Relaxed structures: In2GaAs2Sb

In In2GaAs2Sb, one Ga atom in 4 was replaced by Mg, Zn or Hg. All runs used one cell of 24 atoms, in which the atoms and the lattice relaxed.

Mg substituting for Ga in In2GaAs2Sb (P3m1), 1 in 4, relaxed in PBEsol (Quantum ESPRESSO):
{"group": "P3m1", "cell": {"a": 8.581, "c": 10.724}, "sites": [["As", "1a", 0, 0, 0.0132], ["As", "1c", "2/3", "1/3", 0.3096], ["As", "3d", 0.1712, 0.3423, 0.3153], ["As", "3d", 0.5014, 0.0029, 0.0202], ["Ga", "3d", 0.0075, 0.5037, 0.2517], ["In", "1b", "1/3", "2/3", 0.9447], ["In", "1c", "2/3", "1/3", 0.5523], ["In", "3d", 0.1701, 0.3402, 0.5574], ["In", "3d", 0.3309, 0.1655, 0.9338], ["Mg", "1a", 0, 0, 0.2541], ["Sb", "1b", "1/3", "2/3", 0.6819], ["Sb", "3d", 0.3346, 0.1673, 0.6697]]}

Zn substituting for Ga in In2GaAs2Sb (P3m1), 1 in 4, relaxed in PBEsol (Quantum ESPRESSO):
{"group": "P3m1", "cell": {"a": 8.524, "c": 10.708}, "sites": [["As", "1a", 0, 0, 0.023], ["As", "1c", "2/3", "1/3", 0.3115], ["As", "3d", 0.1653, 0.3306, 0.3123], ["As", "3d", 0.5011, 0.0022, 0.0202], ["Ga", "3d", 0.0061, 0.5031, 0.2516], ["In", "1b", "1/3", "2/3", 0.9409], ["In", "1c", "2/3", "1/3", 0.5549], ["In", "3d", 0.1684, 0.3368, 0.5548], ["In", "3d", 0.3291, 0.1646, 0.9359], ["Sb", "1b", "1/3", "2/3", 0.6775], ["Sb", "3d", 0.3328, 0.1664, 0.672], ["Zn", "1a", 0, 0, 0.2518]]}

Hg substituting for Ga in In2GaAs2Sb (P3m1), 1 in 4, relaxed in PBEsol (Quantum ESPRESSO):
{"group": "P3m1", "cell": {"a": 8.591, "c": 10.749}, "sites": [["As", "1a", 0, 0, 0.0104], ["As", "1c", "2/3", "1/3", 0.3099], ["As", "3d", 0.1725, 0.345, 0.3171], ["As", "3d", 0.5014, 0.0029, 0.0199], ["Ga", "3d", 0.0051, 0.5026, 0.2506], ["Hg", "1a", 0, 0, 0.2563], ["In", "1b", "1/3", "2/3", 0.9444], ["In", "1c", "2/3", "1/3", 0.5521], ["In", "3d", 0.1699, 0.3398, 0.5588], ["In", "3d", 0.3318, 0.1659, 0.9328], ["Sb", "1b", "1/3", "2/3", 0.6825], ["Sb", "3d", 0.3354, 0.1677, 0.669]]}
